Computed properties of MgHgI4 (P21/m)

The starting structure is that of HgI2 (P4_2/nmc), with 1/2 of the Hg replaced by Mg in one ordered arrangement.

The geometry is from PBE+D3(BJ) (VASP, 450 eV cutoff) under symmetry constraints. Single-point runs followed with the hybrid HSE06@PBE (GPAW). Values from the machine-learned potential PET-OMAD-S+D3(BJ) follow a separate relaxation.

Computing times, on virtual CPUs of a shared server
Method | k-points | One run
PBE+D3(BJ) (VASP) | 3×6×2 | not given
MS2 (VASP) | 3×6×2 | not given
HSE06@PBE (GPAW) | 2×3×1 | 81 s on 4 CPUs
PET-OMAD-S+D3(BJ) | n/a | under 1 s on 1 CPU
One run is the wall time to compute the 12-atom cell from scratch, at fixed geometry with those k-points, plus any analysis of its bands, orbitals and charges, which differs between methods.

Spin-orbit coupling is left out of the properties listed below, though the crystal holds Hg and I. The formation energy's elemental references include the I2 molecule.

The crystal is monoclinic (P21/m). Its primitive cell in POSCAR format:
MgHgI4
1.0
8.6624 0 0.0008
0 4.3552 0
-4.3299 0 12.6399
Mg I Hg
2 8 2
Direct
0.5014 0.25 0.7509
0.4986 0.75 0.2491
0.5635 0.25 0.3812
0.8137 0.25 0.8891
0.4365 0.75 0.6188
0.6754 0.75 0.1123
0.0728 0.25 0.3957
0.3246 0.25 0.8877
0.9272 0.75 0.6043
0.1863 0.75 0.1109
0.9975 0.25 0.748
0.0025 0.75 0.252

Method | Band gap (eV) | Formation energy (eV/atom) | Volume per atom (Å³) | Bulk modulus (GPa)
PBE+D3(BJ) | 1.60 | −0.916 | 39.74 | n/a
HSE06@PBE | 2.53 | n/a | n/a | n/a
PET-OMAD-S+D3(BJ) | n/a | −0.944 | 36.26 | 18

In PBE+D3(BJ) the gap is direct; the valence edge is mainly I p; the conduction edge is mainly Hg s and I p.

At 0 K, PBE+D3(BJ) finds no imaginary vibration at the zone centre.